Relaxed structures: Fe3Pd2Ni

Biaxial strain was applied to Fe3Pd2Ni in the (001) plane. Positive strain is tensile. Indices refer to the conventional cell of the ordered crystal (Imma). On the tetragonal axes of the simpler crystal in which Ni and Pd aren't told apart, (001) is of the type {110}. The atoms and the rest of the lattice relaxed, so that the only stress is the imposed one.

Fe3Pd2Ni (Imma), -0.8% biaxial strain in the (001) plane, spin-polarized, relaxed in PBEsol:
{"group": "Imma", "cell": {"a": 3.625, "b": 7.302, "c": 11.197}, "sites": [["Fe", "4a", 0, 0, 0], ["Fe", "8h", 0, 0.0104, 0.3294], ["Ni", "4e", 0, 0.25, 0.1714], ["Pd", "4e", 0, 0.25, 0.4941], ["Pd", "4e", 0, 0.25, 0.8345]]}

Fe3Pd2Ni (Imma), -0.8% biaxial strain in the (001) plane, spin-polarized, relaxed in r2SCAN:
{"group": "Imma", "cell": {"a": 3.679, "b": 7.342, "c": 11.384}, "sites": [["Fe", "4a", 0, 0, 0], ["Fe", "8h", 0, 0.0116, 0.3293], ["Ni", "4e", 0, 0.25, 0.1704], ["Pd", "4e", 0, 0.25, 0.4951], ["Pd", "4e", 0, 0.25, 0.8342]]}

Fe3Pd2Ni (Imma), +0.8% biaxial strain in the (001) plane, spin-polarized, relaxed in PBEsol:
{"group": "Imma", "cell": {"a": 3.683, "b": 7.42, "c": 10.978}, "sites": [["Fe", "4a", 0, 0, 0], ["Fe", "8h", 0, 0.0096, 0.3293], ["Ni", "4e", 0, 0.25, 0.1717], ["Pd", "4e", 0, 0.25, 0.4937], ["Pd", "4e", 0, 0.25, 0.8346]]}

Fe3Pd2Ni (Imma), +0.8% biaxial strain in the (001) plane, spin-polarized, relaxed in r2SCAN:
{"group": "Imma", "cell": {"a": 3.738, "b": 7.461, "c": 11.152}, "sites": [["Fe", "4a", 0, 0, 0], ["Fe", "8h", 0, 0.0111, 0.3292], ["Ni", "4e", 0, 0.25, 0.1705], ["Pd", "4e", 0, 0.25, 0.4949], ["Pd", "4e", 0, 0.25, 0.8342]]}

Fe3Pd2Ni (Imma), +1.6% biaxial strain in the (001) plane, spin-polarized, relaxed in PBEsol:
{"group": "Imma", "cell": {"a": 3.713, "b": 7.479, "c": 10.868}, "sites": [["Fe", "4a", 0, 0, 0], ["Fe", "8h", 0, 0.0092, 0.3293], ["Ni", "4e", 0, 0.25, 0.1718], ["Pd", "4e", 0, 0.25, 0.4935], ["Pd", "4e", 0, 0.25, 0.8347]]}

Fe3Pd2Ni (Imma), +1.6% biaxial strain in the (001) plane, spin-polarized, relaxed in r2SCAN:
{"group": "Imma", "cell": {"a": 3.768, "b": 7.52, "c": 11.029}, "sites": [["Fe", "4a", 0, 0, 0], ["Fe", "8h", 0, 0.0108, 0.3291], ["Ni", "4e", 0, 0.25, 0.1706], ["Pd", "4e", 0, 0.25, 0.4948], ["Pd", "4e", 0, 0.25, 0.8342]]}

Fe3Pd2Ni (Imma), +1.6% biaxial strain in the (001) plane, other dimensions held, spin-polarized, relaxed in PBEsol:
{"group": "Imma", "cell": {"a": 3.713, "b": 7.479, "c": 11.087}, "sites": [["Fe", "4a", 0, 0, 0], ["Fe", "8h", 0, 0.0097, 0.3292], ["Ni", "4e", 0, 0.25, 0.1717], ["Pd", "4e", 0, 0.25, 0.4936], ["Pd", "4e", 0, 0.25, 0.8346]]}

Fe3Pd2Ni (Imma), +1.6% biaxial strain in the (001) plane, other dimensions held, spin-polarized, relaxed in r2SCAN:
{"group": "Imma", "cell": {"a": 3.768, "b": 7.52, "c": 11.27}, "sites": [["Fe", "4a", 0, 0, 0], ["Fe", "8h", 0, 0.0113, 0.3291], ["Ni", "4e", 0, 0.25, 0.1705], ["Pd", "4e", 0, 0.25, 0.4949], ["Pd", "4e", 0, 0.25, 0.8342]]}
